Relaxed structures: TaPtGe

In TaPtGe, a fraction x of the Ge atoms was replaced by Si. Every composition used one cell of 12 atoms with 4 of these sites, and the atoms and the lattice relaxed.

TaPtGe (P21/m), relaxed in SOGGA (VASP):
{"group": "P2_1/m", "cell": {"a": 4.228, "b": 3.473, "c": 6.558, "beta": 101.11}, "sites": [["Ge", "2e", 0.342, 0.25, 0.8212], ["Pt", "2e", 0.1728, 0.25, 0.1621], ["Ta", "2e", 0.2474, 0.75, 0.4953]]}

Ta4Pt4SiGe3 (Cm), relaxed in PBEsol (our DFT code):
{"group": "Cm", "cell": {"a": 8.43, "b": 6.971, "c": 7.062, "beta": 114.58}, "sites": [["Ge", "2a", 0.3848, 0.5, 0.1785], ["Ge", "4b", 0.3631, 0.2489, 0.8203], ["Pt", "2a", 0.1304, 0.5, 0.8367], ["Pt", "2a", 0.1391, 0, 0.8474], ["Pt", "4b", 0.1167, 0.2516, 0.161], ["Si", "2a", 0.39, 0, 0.1798], ["Ta", "2a", 0.2482, 0.5, 0.4952], ["Ta", "2a", 0.2483, 0, 0.4926], ["Ta", "4b", 0.4998, 0.2496, 0.5035]]}

Ta4Pt4SiGe3 (Cm), relaxed in SOGGA (VASP):
{"group": "Cm", "cell": {"a": 8.403, "b": 6.943, "c": 7.036, "beta": 114.48}, "sites": [["Ge", "2a", 0.3856, 0.5, 0.1778], ["Ge", "4b", 0.3627, 0.2488, 0.8214], ["Pt", "2a", 0.1298, 0.5, 0.8373], ["Pt", "2a", 0.1376, 0, 0.8466], ["Pt", "4b", 0.1178, 0.2516, 0.1609], ["Si", "2a", 0.3897, 0, 0.1788], ["Ta", "2a", 0.2482, 0, 0.4929], ["Ta", "2a", 0.2484, 0.5, 0.4955], ["Ta", "4b", 0.4998, 0.2492, 0.5033]]}

Ta4Pt4SiGe3 (Cm), relaxed in r2SCAN+SOC (our DFT code):
{"group": "Cm", "cell": {"a": 8.46, "b": 7.043, "c": 7.081, "beta": 114.83}, "sites": [["Ge", "2a", 0.3646, 0, 0.8195], ["Ge", "4b", 0.388, 0.2514, 0.1817], ["Pt", "2a", 0.1075, 0, 0.1501], ["Pt", "2a", 0.1169, 0.5, 0.1614], ["Pt", "4b", 0.1363, 0.2519, 0.8409], ["Si", "2a", 0.3584, 0.5, 0.8183], ["Ta", "2a", 0.0021, 0.5, 0.506], ["Ta", "2a", 0.0022, 0, 0.5092], ["Ta", "4b", 0.2498, 0.2505, 0.4952]]}

Ta2Pt2SiGe (Pm), relaxed in PBEsol (our DFT code):
{"group": "Pm", "cell": {"a": 4.189, "b": 3.482, "c": 6.522, "beta": 101.49}, "sites": [["Ge", "1a", 0.3478, 0, 0.8204], ["Pt", "1a", 0.1801, 0, 0.1598], ["Pt", "1b", 0.8197, 0.5, 0.8462], ["Si", "1b", 0.6494, 0.5, 0.1786], ["Ta", "1a", 0.7552, 0, 0.5021], ["Ta", "1b", 0.2479, 0.5, 0.4929]]}

Ta2Pt2SiGe (Pm), relaxed in SOGGA (VASP):
{"group": "Pm", "cell": {"a": 4.176, "b": 3.468, "c": 6.507, "beta": 101.54}, "sites": [["Ge", "1a", 0.3493, 0, 0.8216], ["Pt", "1a", 0.1772, 0, 0.1598], ["Pt", "1b", 0.822, 0.5, 0.8456], ["Si", "1b", 0.6486, 0.5, 0.1777], ["Ta", "1a", 0.7547, 0, 0.5019], ["Ta", "1b", 0.2482, 0.5, 0.4933]]}

Ta2Pt2SiGe (Pm), relaxed in r2SCAN+SOC (our DFT code):
{"group": "Pm", "cell": {"a": 4.204, "b": 3.518, "c": 6.523, "beta": 101.38}, "sites": [["Ge", "1a", 0.3484, 0, 0.8185], ["Pt", "1a", 0.1847, 0, 0.1578], ["Pt", "1b", 0.8157, 0.5, 0.8488], ["Si", "1b", 0.6482, 0.5, 0.1803], ["Ta", "1a", 0.7558, 0, 0.5033], ["Ta", "1b", 0.2472, 0.5, 0.4914]]}

Ta2Pt2SiGe (Pm), relaxed in HSE06 (our DFT code):
{"group": "Pm", "cell": {"a": 4.209, "b": 3.493, "c": 6.53, "beta": 101.48}, "sites": [["Ge", "1a", 0.3504, 0, 0.8198], ["Pt", "1a", 0.1832, 0, 0.1568], ["Pt", "1b", 0.8186, 0.5, 0.8499], ["Si", "1b", 0.6456, 0.5, 0.1785], ["Ta", "1a", 0.7552, 0, 0.504], ["Ta", "1b", 0.247, 0.5, 0.491]]}

Ta4Pt4Si3Ge (Cm), relaxed in PBEsol (our DFT code):
{"group": "Cm", "cell": {"a": 8.34, "b": 6.952, "c": 6.968, "beta": 114.13}, "sites": [["Ge", "2a", 0.1114, 0.5, 0.8213], ["Pt", "2a", 0.3576, 0, 0.1517], ["Pt", "2a", 0.3655, 0.5, 0.1601], ["Pt", "4b", 0.3901, 0.252, 0.847], ["Si", "2a", 0.106, 0, 0.822], ["Si", "4b", 0.1418, 0.248, 0.1779], ["Ta", "2a", 0.2487, 0.5, 0.5012], ["Ta", "2a", 0.2493, 0, 0.5047], ["Ta", "4b", 0.4989, 0.2509, 0.4946]]}

Ta4Pt4Si3Ge (Cm), relaxed in SOGGA (VASP):
{"group": "Cm", "cell": {"a": 8.313, "b": 6.927, "c": 6.95, "beta": 114.1}, "sites": [["Ge", "2a", 0.1112, 0.5, 0.8225], ["Pt", "2a", 0.3596, 0, 0.1526], ["Pt", "2a", 0.367, 0.5, 0.1602], ["Pt", "4b", 0.3883, 0.2519, 0.8463], ["Si", "2a", 0.1066, 0, 0.8231], ["Si", "4b", 0.1415, 0.248, 0.1769], ["Ta", "2a", 0.2487, 0.5, 0.5009], ["Ta", "2a", 0.2496, 0, 0.5044], ["Ta", "4b", 0.4989, 0.2512, 0.495]]}

Ta4Pt4Si3Ge (Cm), relaxed in r2SCAN+SOC (our DFT code):
{"group": "Cm", "cell": {"a": 8.37, "b": 7.022, "c": 6.978, "beta": 114.27}, "sites": [["Ge", "2a", 0.1101, 0.5, 0.8195], ["Pt", "2a", 0.3544, 0, 0.1497], ["Pt", "2a", 0.3622, 0.5, 0.1581], ["Pt", "4b", 0.3933, 0.2523, 0.8492], ["Si", "2a", 0.1045, 0, 0.8205], ["Si", "4b", 0.1432, 0.2478, 0.1794], ["Ta", "2a", 0.249, 0.5, 0.5024], ["Ta", "2a", 0.2497, 0, 0.506], ["Ta", "4b", 0.4985, 0.251, 0.4932]]}

TaPtSi (P21/m), relaxed in r2SCAN (our DFT code):
{"group": "P2_1/m", "cell": {"a": 4.167, "b": 3.497, "c": 6.49, "beta": 101.87}, "sites": [["Pt", "2e", 0.1904, 0.25, 0.1507], ["Si", "2e", 0.3602, 0.25, 0.8215], ["Ta", "2e", 0.2451, 0.75, 0.4949]]}

TaPtSi (P21/m), relaxed in PBEsol (our DFT code):
{"group": "P2_1/m", "cell": {"a": 4.149, "b": 3.47, "c": 6.468, "beta": 101.88}, "sites": [["Pt", "2e", 0.1855, 0.25, 0.1526], ["Si", "2e", 0.3594, 0.25, 0.8229], ["Ta", "2e", 0.2458, 0.75, 0.4963]]}

TaPtSi (P21/m), relaxed in SOGGA (VASP):
{"group": "P2_1/m", "cell": {"a": 4.137, "b": 3.455, "c": 6.453, "beta": 101.88}, "sites": [["Pt", "2e", 0.1823, 0.25, 0.1534], ["Si", "2e", 0.3598, 0.25, 0.824], ["Ta", "2e", 0.2462, 0.75, 0.4966]]}

TaPtSi (P21/m), relaxed in r2SCAN+SOC (our DFT code):
{"group": "P2_1/m", "cell": {"a": 4.166, "b": 3.502, "c": 6.47, "beta": 101.91}, "sites": [["Pt", "2e", 0.1896, 0.25, 0.1506], ["Si", "2e", 0.3611, 0.25, 0.8216], ["Ta", "2e", 0.2451, 0.75, 0.4949]]}

TaPtSi (P21/m), relaxed in HSE06 (our DFT code):
{"group": "P2_1/m", "cell": {"a": 4.169, "b": 3.48, "c": 6.473, "beta": 101.89}, "sites": [["Pt", "2e", 0.1873, 0.25, 0.1501], ["Si", "2e", 0.3623, 0.25, 0.8231], ["Ta", "2e", 0.2453, 0.75, 0.4946]]}
